Relaxed structures: HfCoNiSi2

In HfCoNiSi2, a fraction x of the Hf atoms was replaced by Zr. Every composition used one cell of 10 atoms with 2 of these sites, and the atoms and the lattice relaxed.

HfCoNiSi2 (C2/m), relaxed in PBEsol (GPAW):
{"group": "C2/m", "cell": {"a": 10.325, "b": 3.703, "c": 7.391, "beta": 111.04}, "sites": [["Co", "4i", 0.2493, 0, 0.8738], ["Hf", "2a", 0, 0, 0], ["Hf", "2c", 0, 0, 0.5], ["Ni", "4i", 0.25, 0.5, 0.6244], ["Si", "4i", 0.1175, 0.5, 0.307], ["Si", "4i", 0.121, 0.5, 0.8122]]}

HfCoNiSi2 (C2/m), relaxed in LDA (VASP):
{"group": "C2/m", "cell": {"a": 10.228, "b": 3.67, "c": 7.328, "beta": 111.06}, "sites": [["Co", "4i", 0.2494, 0, 0.8738], ["Hf", "2a", 0, 0, 0], ["Hf", "2c", 0, 0, 0.5], ["Ni", "4i", 0.2499, 0.5, 0.6243], ["Si", "4i", 0.1179, 0.5, 0.307], ["Si", "4i", 0.1216, 0.5, 0.8126]]}

HfCoNiSi2 (C2/m), relaxed in WC (SIESTA):
{"group": "C2/m", "cell": {"a": 10.333, "b": 3.706, "c": 7.401, "beta": 111.05}, "sites": [["Co", "4i", 0.2495, 0, 0.8738], ["Hf", "2a", 0, 0, 0], ["Hf", "2c", 0, 0, 0.5], ["Ni", "4i", 0.25, 0.5, 0.6243], ["Si", "4i", 0.1172, 0.5, 0.3068], ["Si", "4i", 0.1209, 0.5, 0.8122]]}

HfZrCo2Ni2Si4 (C2/m), relaxed in PBEsol (GPAW):
{"group": "C2/m", "cell": {"a": 10.36, "b": 3.708, "c": 7.394, "beta": 111.0}, "sites": [["Co", "4i", 0.2489, 0, 0.8731], ["Hf", "2c", 0, 0, 0.5], ["Ni", "4i", 0.2497, 0.5, 0.6238], ["Si", "4i", 0.1175, 0.5, 0.307], ["Si", "4i", 0.1214, 0.5, 0.8123], ["Zr", "2a", 0, 0, 0]]}

HfZrCo2Ni2Si4 (C2/m), relaxed in LDA (VASP):
{"group": "C2/m", "cell": {"a": 10.26, "b": 3.68, "c": 7.341, "beta": 111.05}, "sites": [["Co", "4i", 0.249, 0, 0.873], ["Hf", "2c", 0, 0, 0.5], ["Ni", "4i", 0.2498, 0.5, 0.6237], ["Si", "4i", 0.118, 0.5, 0.3076], ["Si", "4i", 0.1222, 0.5, 0.8124], ["Zr", "2a", 0, 0, 0]]}

HfZrCo2Ni2Si4 (C2/m), relaxed in WC (SIESTA):
{"group": "C2/m", "cell": {"a": 10.362, "b": 3.716, "c": 7.413, "beta": 111.05}, "sites": [["Co", "4i", 0.2491, 0, 0.873], ["Hf", "2c", 0, 0, 0.5], ["Ni", "4i", 0.2499, 0.5, 0.6238], ["Si", "4i", 0.1173, 0.5, 0.3073], ["Si", "4i", 0.1216, 0.5, 0.8122], ["Zr", "2a", 0, 0, 0]]}
